Crystal record: LiBiI4 (Imma)

This crystal was derived from AgBiI4 (Imma) by replacing Ag by Li.

How was it computed?
r2SCAN: meta-GGA DFT (VASP), gave the structure
HSE06@PBE: hybrid DFT (GPAW), at the r2SCAN geometry
PBE: plane-wave DFT (VASP), relaxed for itself

Computing times, on virtual CPUs of a shared server
Method | k-points | One run
r2SCAN (VASP) | 4×4×4 | not given
r2SCAN (GPAW) | 4×4×4 | 14 min on 8 CPUs
PBE (VASP) | 4×4×4 | not given
MS2 (VASP) | 4×4×4 | not given
HSE06@PBE (GPAW) | 2×2×2 | 1.9 min on 4 CPUs
One run is the wall time to compute the 12-atom cell from scratch, at fixed geometry with those k-points, plus any analysis of its bands, orbitals and charges, which differs between methods.

Spin-orbit coupling is left out of the properties listed below, though the crystal holds Bi and I. The formation energy's elemental references include the I2 molecule. In r2SCAN, the valence edge lies off the points of symmetry and was only roughly located, which at times puts the hole mass 10% or more off.

What does the calculation predict?
Band gap (eV): r2SCAN gives 2.03, HSE06@PBE gives 2.35, PBE gives 1.69
Formation energy (eV/atom): r2SCAN gives −0.965, PBE gives −0.839
Volume per atom (Å³): r2SCAN gives 39.19, PBE gives 40.84
Harmonic-mean electron mass (m_e): r2SCAN gives 0.394, PBE gives 0.398
Harmonic-mean hole mass (m_e): r2SCAN gives 0.78

In r2SCAN the gap is indirect; the valence edge is mainly I p; the conduction edge is mainly Bi p.

What is known of its stability?
At 0 K, the machine-learned potential PET-MAD-S 1.6+D3(BJ) finds no imaginary vibration at the zone centre.

Where are the atoms?
The crystal is orthorhombic (Imma). Its primitive cell in fractional coordinates:
a, b, c = 8.725, 8.725, 8.725 Å; α, β, γ = 120.72°, 119.07°, 90.19°
Li 0 0 0.5
Li 0 0.5 0
I 0.2321 0.2485 0.9836
I 0.7649 0.2485 0.5164
I 0.7464 0.2516 0.0051
I 0.7464 0.7413 0.4949
I 0.2536 0.2587 0.5051
I 0.2351 0.7515 0.4836
I 0.2536 0.7484 0.9949
I 0.7679 0.7515 0.0164
Bi 0.5 0 0.5
Bi 0 0 0

Li has 6 I at 2.99 to 3.12 Å; Bi has 6 I at 3.06 to 3.12 Å.